Relaxed structures: WV2O6

In WV2O6, one W atom in 4 was replaced by Mg or Mn. All runs used one cell of 36 atoms, in which the atoms and the lattice relaxed.

Mg substituting for W in WV2O6 (P42/mnm), 1 in 4, spin-polarized, relaxed in r2SCAN:
{"group": "Immm", "cell": {"a": 6.459, "b": 6.529, "c": 17.69}, "sites": [["Mg", "2d", 0, 0.5, 0], ["O", "4g", 0, 0.1946, 0], ["O", "4h", 0, 0.2013, 0.5], ["O", "8l", 0, 0.1943, 0.1676], ["O", "8l", 0, 0.2023, 0.3275], ["O", "8m", 0.1984, 0.5, 0.4192], ["O", "8m", 0.201, 0.5, 0.2476], ["O", "8m", 0.2086, 0.5, 0.0923], ["V", "4i", 0, 0, 0.0759], ["V", "4i", 0, 0, 0.4155], ["V", "4j", 0, 0.5, 0.1599], ["V", "4j", 0, 0.5, 0.3317], ["W", "2b", 0, 0.5, 0.5], ["W", "4i", 0, 0, 0.2484]]}

Mg substituting for W in WV2O6 (P42/mnm), 1 in 4, spin-polarized, relaxed in PBEsol:
{"group": "Immm", "cell": {"a": 6.455, "b": 6.532, "c": 17.411}, "sites": [["Mg", "2d", 0, 0.5, 0], ["O", "4g", 0, 0.1942, 0], ["O", "4h", 0, 0.2019, 0.5], ["O", "8l", 0, 0.1965, 0.1676], ["O", "8l", 0, 0.2053, 0.3291], ["O", "8m", 0.1983, 0.5, 0.2493], ["O", "8m", 0.2023, 0.5, 0.4169], ["O", "8m", 0.208, 0.5, 0.0927], ["V", "4i", 0, 0, 0.0765], ["V", "4i", 0, 0, 0.4153], ["V", "4j", 0, 0.5, 0.1606], ["V", "4j", 0, 0.5, 0.3341], ["W", "2b", 0, 0.5, 0.5], ["W", "4i", 0, 0, 0.2498]]}

Mn substituting for W in WV2O6 (P42/mnm), 1 in 4, spin-polarized, relaxed in r2SCAN:
{"group": "Immm", "cell": {"a": 6.467, "b": 6.522, "c": 17.692}, "sites": [["Mn", "2a", 0, 0, 0], ["O", "4g", 0, 0.3028, 0], ["O", "4h", 0, 0.2988, 0.5], ["O", "8l", 0, 0.2975, 0.3278], ["O", "8l", 0, 0.306, 0.1676], ["O", "8m", 0.1979, 0, 0.4195], ["O", "8m", 0.202, 0, 0.2477], ["O", "8m", 0.2067, 0, 0.0897], ["V", "4i", 0, 0, 0.162], ["V", "4i", 0, 0, 0.3319], ["V", "4j", 0, 0.5, 0.0773], ["V", "4j", 0, 0.5, 0.4161], ["W", "2c", 0, 0, 0.5], ["W", "4j", 0, 0.5, 0.2491]]}

Mn substituting for W in WV2O6 (P42/mnm), 1 in 4, spin-polarized, relaxed in r2SCAN+rVV10:
{"group": "Immm", "cell": {"a": 6.45, "b": 6.503, "c": 17.653}, "sites": [["Mn", "2a", 0, 0, 0], ["O", "4g", 0, 0.3018, 0], ["O", "4h", 0, 0.2988, 0.5], ["O", "8l", 0, 0.2972, 0.328], ["O", "8l", 0, 0.3056, 0.1675], ["O", "8m", 0.1984, 0, 0.4193], ["O", "8m", 0.2016, 0, 0.2477], ["O", "8m", 0.2065, 0, 0.0893], ["V", "4i", 0, 0, 0.162], ["V", "4i", 0, 0, 0.3321], ["V", "4j", 0, 0.5, 0.0773], ["V", "4j", 0, 0.5, 0.4162], ["W", "2c", 0, 0, 0.5], ["W", "4j", 0, 0.5, 0.2492]]}
